ErCoTl4 (Cmcm)

The starting structure is that of CaNiIn4 (Cmcm), with Ca replaced by Er, Ni replaced by Co, and In replaced by Tl.

VASP relaxed the atoms and the lattice in PBE, with PBE PAW potentials (Co, Er_3, Tl_d), a 520 eV cutoff, Gaussian smearing of 0.1 eV and 7×3×7 k-points along the computed cell's own vectors. The spins are collinear and spin–orbit coupling is left out, so no moment has an orbital part. An atom's moment is the part within a sphere round it, so the atoms' moments needn't add up to the cell's. In a test, a search of spin orders like the one below ended with antiparallel spins for three in four known antiferromagnets, and with parallel ones for seven in eight ferromagnets.

Computing times, on virtual CPUs of a shared Intel Xeon server
Method | k-points | Work | Runs | Total CPU time
PBE (VASP) | 7×3×7 | 1 cell of 12 atoms, relaxed | 8 | 12 h
A total includes any relaxation, mostly from another method's geometry, and further runs for band edges, spin states, other properties or references, whose cells and meshes can differ.

The atoms moved far, or the cell changed much in shape, as it relaxed. So its bonds may not be those of the starting structure. The 4f electrons of Er are frozen in the core, as in Er³⁺, so no computed moment includes theirs. By Hund's rules the free ion has 9 μB, from spin and orbit together, and a crystal's field can lower that. The PBE formation energy is against the pure elements, each relaxed by the same method, and has no fitted corrections. In a test on known compounds, such values lay typically 0.05 eV per atom from measured enthalpies, and over 0.18 in one case of ten.

Net spin moment of the 12-atom cell, without the 4f electrons of Er: PBE gives 0.02 μB
Formation energy: PBE gives 0.093 eV/atom
Volume: PBE gives 25.04 Å³ per atom

In PBE the state given has no atom with a moment of 0.1 μB or more, and no gap or one of under 0.1 eV. Its spins started with sizes of 2.5 μB on Co. The crystal was first relaxed from a start with parallel spins, and two other patterns of signs were then tried at that geometry. The first state is the one given. The nearest other had antiparallel spins that cancel, and lay within 1 meV per atom of Co of it, above or below. So small a difference leaves the true order open. The relaxation kept the symmetry of the atoms and their starting spins. Any distortions of under 0.02 Å were then averaged out.

As the formation energy is positive, the crystal is unstable against its elements in this method.

The crystal is orthorhombic (Cmcm). Its 12-atom cell in extended XYZ format, in Å:
12
Lattice="4.0764 0 0 0 0 8.4531 2.0382 -8.7187 0" pbc="T T T"
Co 4.076 -4.205 2.113
Co 2.038 -4.514 6.34
Er 2.038 -6.156 2.113
Er 4.076 -2.563 6.34
Tl 4.076 -5.49 4.624
Tl 4.076 -1.254 2.113
Tl 2.038 -3.229 0.398
Tl 2.038 0 0
Tl 2.038 -7.465 6.34
Tl 2.038 -3.229 3.829
Tl 4.076 -5.49 8.055
Tl 2.038 0 4.227

Spin moments in μB, without the 4f electrons of Er, in the same order of atoms:
PBE: 0.01 0.01 0.00 0.00 0.00 0.00 0.00 0.00 0.00 0.00 0.00 0.00